Pd3NiSe8 (C2/m)

The starting structure is a calculated one from the Alexandria database (agm006022852).

Method
We optimised the atoms and lattice with plane-wave r2SCAN+D3(BJ) in our DFT code, keeping the symmetry. We then ran the hybrid HSE06+D3(BJ) (VASP) and LDA (VASP) on the result. For comparison we relaxed it with rVV10 (our DFT code).

Computing times, on virtual CPUs of a shared AMD EPYC server
Method | k-points | One run
r2SCAN+D3(BJ) (our DFT code) | 6×6×5 | 2.8 min on 1 CPU
r2SCAN+D3(BJ) (VASP) | 6×6×5 | not given
rVV10 (our DFT code) | 6×6×5 | 1.8 min on 1 CPU
LDA (VASP) | 6×6×5 | not given
r2SCAN (our DFT code) | 6×6×5 | 1.7 min on 1 CPU
r2SCAN-L (VASP) | 6×6×5 | not given
HSE06+D3(BJ) (VASP) | 6×6×6 | not given
PBEsol+DMFT (w2dynamics) | 6×6×6 | not given
One run is the wall time to compute the 12-atom cell from scratch, at fixed geometry with those k-points, plus any analysis of its bands, orbitals and charges, which differs between methods. HSE06+D3(BJ) (VASP) takes its exact exchange from every second k-point along each axis. DMFT's k-points and times are for primitive cells, which can have fewer atoms, and one run covers its bands and all the iterations of its loop.

The properties listed below are for a state with no moment on Ni. HSE06+D3(BJ) tends to make a metal's bands too wide and its moments too large, so a GGA is often nearer to measurement. The density of states is a broadened average over interpolated bands, and can be 20% or more from the value at the Fermi level itself.

Structure
The crystal is monoclinic, C2/m (No. 12), with a = 9.795 Å, b = 7.388 Å, c = 8.059 Å, β = 127.3°. Its sites are Ni 2a (0, 0, 0); Se 4i (0.532, 0, 0.333), 4i (0.031, 0, 0.319), 8j (0.209, 0.240, 0.160); Pd 2b (0, 1/2, 0), 4f (1/4, 1/4, 1/2).

Properties
Property | Method and value
Formation energy (eV/atom) | r2SCAN+D3(BJ) gives −0.320, rVV10 gives −0.258
Volume per atom (Å³) | r2SCAN+D3(BJ) gives 19.32, rVV10 gives 20.56
Bulk modulus (GPa) | rVV10 gives 62
Density of states within 0.4 eV of E_F (states/eV per atom) | r2SCAN+D3(BJ) gives 0.39, HSE06+D3(BJ) gives 0.29, rVV10 gives 0.46, LDA gives 0.44
Shear modulus (GPa) | rVV10 gives 25
Highest phonon at Γ (cm⁻¹) | rVV10 gives 232

It has no band gap in r2SCAN+D3(BJ). It has none in HSE06+D3(BJ) either. Dynamical mean-field theory (PBEsol+DMFT in w2dynamics; U = 8.5 eV and J = 0.93 eV on Ni d; U = 5.1 eV and J = 0.7 eV on Pd d; a static U of 3 eV on Se p) describes the paramagnet at 600 K. Such results depend on U and J, and some true Mott insulators stay metals. The paramagnet is a Fermi liquid. It has a mass enhancement of 1.1 and no large unscreened d moment.

Stability
At 0 K, rVV10 finds no imaginary vibration at the zone centre.